Relaxed structures: Sc2AlN3

In Sc2AlN3, one Sc atom in 16 (site 2 of 2) was replaced by Ga, Zr or In. All runs used one cell of 48 atoms, in which the atoms and the lattice relaxed.

Sc2AlN3 (Pmmn), relaxed in r2SCAN:
{"group": "Pmmn", "origin": 2, "cell": {"a": 3.06, "b": 4.424, "c": 9.2}, "sites": [["Al", "2a", 0.25, 0.25, 0.5794], ["N", "2b", 0.25, 0.75, 0.2652], ["N", "2b", 0.25, 0.75, 0.5678], ["N", "2b", 0.25, 0.75, 0.9137], ["Sc", "2a", 0.25, 0.25, 0.2627], ["Sc", "2a", 0.25, 0.25, 0.9123]]}

Sc2AlN3 (Pmmn), relaxed in r2SCAN+rVV10+SOC:
{"group": "Pmmn", "origin": 2, "cell": {"a": 3.055, "b": 4.416, "c": 9.186}, "sites": [["Al", "2a", 0.25, 0.25, 0.5795], ["N", "2b", 0.25, 0.75, 0.2651], ["N", "2b", 0.25, 0.75, 0.5678], ["N", "2b", 0.25, 0.75, 0.9137], ["Sc", "2a", 0.25, 0.25, 0.2627], ["Sc", "2a", 0.25, 0.25, 0.9123]]}

Ga substituting for Sc (site 2 of 2) in Sc2AlN3 (Pmmn), 1 in 16, relaxed in r2SCAN:
{"group": "Fmm2", "cell": {"a": 8.815, "b": 12.209, "c": 18.373}, "sites": [["Al", "4a", 0, 0, 0.2877], ["Al", "4a", 0, 0, 0.7896], ["Al", "8c", 0, 0.2486, 0.7901], ["Al", "16e", 0.2465, 0.1241, 0.2102], ["Ga", "4a", 0, 0, 0.1276], ["N", "8b", 0.25, 0.25, 0.1326], ["N", "8b", 0.25, 0.25, 0.2837], ["N", "8b", 0.25, 0.25, 0.4573], ["N", "8c", 0, 0.1213, 0.2143], ["N", "8c", 0, 0.1242, 0.0436], ["N", "8c", 0, 0.1247, 0.5434], ["N", "8c", 0, 0.1248, 0.8675], ["N", "8c", 0, 0.1252, 0.7159], ["N", "8c", 0, 0.1259, 0.367], ["N", "8d", 0.2455, 0, 0.1333], ["N", "8d", 0.2494, 0, 0.2841], ["N", "8d", 0.2499, 0, 0.9571], ["Sc", "4a", 0, 0, 0.4563], ["Sc", "4a", 0, 0, 0.6318], ["Sc", "4a", 0, 0, 0.9559], ["Sc", "8c", 0, 0.2484, 0.1318], ["Sc", "8c", 0, 0.2498, 0.9568], ["Sc", "16e", 0.2493, 0.1247, 0.0445], ["Sc", "16e", 0.2494, 0.125, 0.3687]]}

Ga substituting for Sc (site 2 of 2) in Sc2AlN3 (Pmmn), 1 in 16, relaxed in PBEsol:
{"group": "Fmm2", "cell": {"a": 8.77, "b": 12.178, "c": 18.289}, "sites": [["Al", "4a", 0, 0, 0.2882], ["Al", "4a", 0, 0, 0.7899], ["Al", "8c", 0, 0.249, 0.7904], ["Al", "16e", 0.2472, 0.1242, 0.21], ["Ga", "4a", 0, 0, 0.1271], ["N", "8b", 0.25, 0.25, 0.132], ["N", "8b", 0.25, 0.25, 0.2841], ["N", "8b", 0.25, 0.25, 0.4573], ["N", "8c", 0, 0.1214, 0.2142], ["N", "8c", 0, 0.1247, 0.0432], ["N", "8c", 0, 0.1247, 0.5434], ["N", "8c", 0, 0.1249, 0.8681], ["N", "8c", 0, 0.1253, 0.7156], ["N", "8c", 0, 0.1257, 0.3677], ["N", "8d", 0.2463, 0, 0.1328], ["N", "8d", 0.2498, 0, 0.9572], ["N", "8d", 0.2499, 0, 0.2845], ["Sc", "4a", 0, 0, 0.4564], ["Sc", "4a", 0, 0, 0.6314], ["Sc", "4a", 0, 0, 0.9559], ["Sc", "8c", 0, 0.2483, 0.1316], ["Sc", "8c", 0, 0.2497, 0.9569], ["Sc", "16e", 0.2494, 0.1247, 0.0443], ["Sc", "16e", 0.2495, 0.125, 0.369]]}

Ga substituting for Sc (site 2 of 2) in Sc2AlN3 (Pmmn), 1 in 16, relaxed in r2SCAN+rVV10+SOC:
{"group": "Fmm2", "cell": {"a": 8.798, "b": 12.191, "c": 18.343}, "sites": [["Al", "4a", 0, 0, 0.2878], ["Al", "4a", 0, 0, 0.7896], ["Al", "8c", 0, 0.2487, 0.7901], ["Al", "16e", 0.2466, 0.1241, 0.2102], ["Ga", "4a", 0, 0, 0.1276], ["N", "8b", 0.25, 0.25, 0.1325], ["N", "8b", 0.25, 0.25, 0.2837], ["N", "8b", 0.25, 0.25, 0.4573], ["N", "8c", 0, 0.1213, 0.2143], ["N", "8c", 0, 0.1242, 0.0436], ["N", "8c", 0, 0.1247, 0.5434], ["N", "8c", 0, 0.1249, 0.8675], ["N", "8c", 0, 0.1252, 0.7159], ["N", "8c", 0, 0.1259, 0.3671], ["N", "8d", 0.2456, 0, 0.1333], ["N", "8d", 0.2495, 0, 0.2841], ["N", "8d", 0.2499, 0, 0.9571], ["Sc", "4a", 0, 0, 0.4563], ["Sc", "4a", 0, 0, 0.6317], ["Sc", "4a", 0, 0, 0.9559], ["Sc", "8c", 0, 0.2484, 0.1318], ["Sc", "8c", 0, 0.2498, 0.9568], ["Sc", "16e", 0.2493, 0.1247, 0.0445], ["Sc", "16e", 0.2495, 0.125, 0.3688]]}

Zr substituting for Sc (site 2 of 2) in Sc2AlN3 (Pmmn), 1 in 16, relaxed in r2SCAN:
{"group": "Fmm2", "cell": {"a": 8.857, "b": 12.247, "c": 18.43}, "sites": [["Al", "4a", 0, 0, 0.2914], ["Al", "4a", 0, 0, 0.79], ["Al", "8c", 0, 0.2496, 0.2902], ["Al", "16e", 0.2456, 0.1263, 0.711], ["N", "8b", 0.25, 0.25, 0.1332], ["N", "8b", 0.25, 0.25, 0.2838], ["N", "8b", 0.25, 0.25, 0.4567], ["N", "8c", 0, 0.124, 0.0441], ["N", "8c", 0, 0.1248, 0.3667], ["N", "8c", 0, 0.125, 0.2161], ["N", "8c", 0, 0.1251, 0.7162], ["N", "8c", 0, 0.1252, 0.5433], ["N", "8c", 0, 0.1252, 0.8671], ["N", "8d", 0.249, 0, 0.7836], ["N", "8d", 0.2499, 0, 0.1329], ["N", "8d", 0.2499, 0, 0.4566], ["Sc", "4a", 0, 0, 0.456], ["Sc", "4a", 0, 0, 0.6303], ["Sc", "4a", 0, 0, 0.9553], ["Sc", "8c", 0, 0.2486, 0.6307], ["Sc", "8c", 0, 0.25, 0.4557], ["Sc", "16e", 0.2485, 0.1257, 0.5429], ["Sc", "16e", 0.2498, 0.1249, 0.8691], ["Zr", "4a", 0, 0, 0.1313]]}

Zr substituting for Sc (site 2 of 2) in Sc2AlN3 (Pmmn), 1 in 16, relaxed in PBEsol:
{"group": "Fmm2", "cell": {"a": 8.808, "b": 12.211, "c": 18.336}, "sites": [["Al", "4a", 0, 0, 0.2916], ["Al", "4a", 0, 0, 0.7902], ["Al", "8c", 0, 0.2498, 0.2905], ["Al", "16e", 0.2462, 0.1262, 0.7107], ["N", "8b", 0.25, 0.25, 0.1326], ["N", "8b", 0.25, 0.25, 0.2842], ["N", "8b", 0.25, 0.25, 0.4567], ["N", "8c", 0, 0.1241, 0.044], ["N", "8c", 0, 0.1249, 0.3673], ["N", "8c", 0, 0.125, 0.7159], ["N", "8c", 0, 0.1252, 0.5433], ["N", "8c", 0, 0.1252, 0.8677], ["N", "8c", 0, 0.1252, 0.2158], ["N", "8d", 0.2495, 0, 0.7838], ["N", "8d", 0.2499, 0, 0.4566], ["N", "8d", 0.2499, 0, 0.1323], ["Sc", "4a", 0, 0, 0.4561], ["Sc", "4a", 0, 0, 0.6301], ["Sc", "4a", 0, 0, 0.9555], ["Sc", "8c", 0, 0.2485, 0.6305], ["Sc", "8c", 0, 0.2499, 0.4558], ["Sc", "16e", 0.2486, 0.1257, 0.5429], ["Sc", "16e", 0.2499, 0.1249, 0.8694], ["Zr", "4a", 0, 0, 0.1309]]}

Zr substituting for Sc (site 2 of 2) in Sc2AlN3 (Pmmn), 1 in 16, relaxed in r2SCAN+rVV10+SOC:
{"group": "Fmm2", "cell": {"a": 8.839, "b": 12.229, "c": 18.401}, "sites": [["Al", "4a", 0, 0, 0.2914], ["Al", "4a", 0, 0, 0.79], ["Al", "8c", 0, 0.2497, 0.2902], ["Al", "16e", 0.2457, 0.1263, 0.711], ["N", "8b", 0.25, 0.25, 0.1331], ["N", "8b", 0.25, 0.25, 0.2839], ["N", "8b", 0.25, 0.25, 0.4567], ["N", "8c", 0, 0.1241, 0.044], ["N", "8c", 0, 0.1249, 0.3667], ["N", "8c", 0, 0.125, 0.7162], ["N", "8c", 0, 0.1251, 0.2161], ["N", "8c", 0, 0.1252, 0.5433], ["N", "8c", 0, 0.1252, 0.8671], ["N", "8d", 0.2491, 0, 0.7836], ["N", "8d", 0.2499, 0, 0.4566], ["N", "8d", 0.2499, 0, 0.1329], ["Sc", "4a", 0, 0, 0.456], ["Sc", "4a", 0, 0, 0.6303], ["Sc", "4a", 0, 0, 0.9553], ["Sc", "8c", 0, 0.2486, 0.6307], ["Sc", "8c", 0, 0.25, 0.4557], ["Sc", "16e", 0.2485, 0.1257, 0.5429], ["Sc", "16e", 0.2498, 0.1249, 0.8692], ["Zr", "4a", 0, 0, 0.1313]]}

In substituting for Sc (site 2 of 2) in Sc2AlN3 (Pmmn), 1 in 16, relaxed in r2SCAN:
{"group": "Fmm2", "cell": {"a": 8.859, "b": 12.252, "c": 18.451}, "sites": [["Al", "4a", 0, 0, 0.2895], ["Al", "4a", 0, 0, 0.7896], ["Al", "8c", 0, 0.2496, 0.7901], ["Al", "16e", 0.2482, 0.1251, 0.711], ["In", "4a", 0, 0, 0.1283], ["N", "8b", 0.25, 0.25, 0.1327], ["N", "8b", 0.25, 0.25, 0.2844], ["N", "8b", 0.25, 0.25, 0.4567], ["N", "8c", 0, 0.1247, 0.3678], ["N", "8c", 0, 0.1248, 0.8671], ["N", "8c", 0, 0.1249, 0.5431], ["N", "8c", 0, 0.1255, 0.7162], ["N", "8c", 0, 0.1257, 0.2178], ["N", "8c", 0, 0.1288, 0.0403], ["N", "8d", 0.2456, 0, 0.6335], ["N", "8d", 0.2492, 0, 0.7842], ["N", "8d", 0.2496, 0, 0.9574], ["Sc", "4a", 0, 0, 0.4562], ["Sc", "4a", 0, 0, 0.631], ["Sc", "4a", 0, 0, 0.9548], ["Sc", "8c", 0, 0.2492, 0.1317], ["Sc", "8c", 0, 0.2497, 0.456], ["Sc", "16e", 0.2494, 0.1253, 0.5436], ["Sc", "16e", 0.2496, 0.1251, 0.3687]]}

In substituting for Sc (site 2 of 2) in Sc2AlN3 (Pmmn), 1 in 16, relaxed in PBEsol:
{"group": "Fmm2", "cell": {"a": 8.812, "b": 12.221, "c": 18.366}, "sites": [["Al", "4a", 0, 0, 0.2898], ["Al", "4a", 0, 0, 0.7899], ["Al", "8c", 0, 0.2495, 0.7905], ["Al", "16e", 0.2481, 0.1252, 0.7107], ["In", "4a", 0, 0, 0.1277], ["N", "8b", 0.25, 0.25, 0.1321], ["N", "8b", 0.25, 0.25, 0.2848], ["N", "8b", 0.25, 0.25, 0.4566], ["N", "8c", 0, 0.1246, 0.3685], ["N", "8c", 0, 0.1247, 0.8677], ["N", "8c", 0, 0.125, 0.5431], ["N", "8c", 0, 0.1256, 0.7158], ["N", "8c", 0, 0.1258, 0.2177], ["N", "8c", 0, 0.1294, 0.04], ["N", "8d", 0.245, 0, 0.633], ["N", "8d", 0.2492, 0, 0.7845], ["N", "8d", 0.2495, 0, 0.9574], ["Sc", "4a", 0, 0, 0.4563], ["Sc", "4a", 0, 0, 0.6308], ["Sc", "4a", 0, 0, 0.9548], ["Sc", "8c", 0, 0.2492, 0.1314], ["Sc", "8c", 0, 0.2496, 0.4561], ["Sc", "16e", 0.2494, 0.1253, 0.5435], ["Sc", "16e", 0.2496, 0.1251, 0.369]]}

In substituting for Sc (site 2 of 2) in Sc2AlN3 (Pmmn), 1 in 16, relaxed in r2SCAN+rVV10+SOC:
{"group": "Fmm2", "cell": {"a": 8.841, "b": 12.234, "c": 18.421}, "sites": [["Al", "4a", 0, 0, 0.2895], ["Al", "4a", 0, 0, 0.7897], ["Al", "8c", 0, 0.2496, 0.7901], ["Al", "16e", 0.2483, 0.1251, 0.7109], ["In", "4a", 0, 0, 0.1282], ["N", "8b", 0.25, 0.25, 0.1326], ["N", "8b", 0.25, 0.25, 0.2844], ["N", "8b", 0.25, 0.25, 0.4567], ["N", "8c", 0, 0.1247, 0.3679], ["N", "8c", 0, 0.1248, 0.8672], ["N", "8c", 0, 0.1249, 0.5431], ["N", "8c", 0, 0.1255, 0.7161], ["N", "8c", 0, 0.1257, 0.2177], ["N", "8c", 0, 0.1288, 0.0403], ["N", "8d", 0.2456, 0, 0.6334], ["N", "8d", 0.2493, 0, 0.7842], ["N", "8d", 0.2495, 0, 0.9574], ["Sc", "4a", 0, 0, 0.4562], ["Sc", "4a", 0, 0, 0.631], ["Sc", "4a", 0, 0, 0.9548], ["Sc", "8c", 0, 0.2492, 0.1316], ["Sc", "8c", 0, 0.2497, 0.456], ["Sc", "16e", 0.2495, 0.1253, 0.5436], ["Sc", "16e", 0.2496, 0.1251, 0.3687]]}
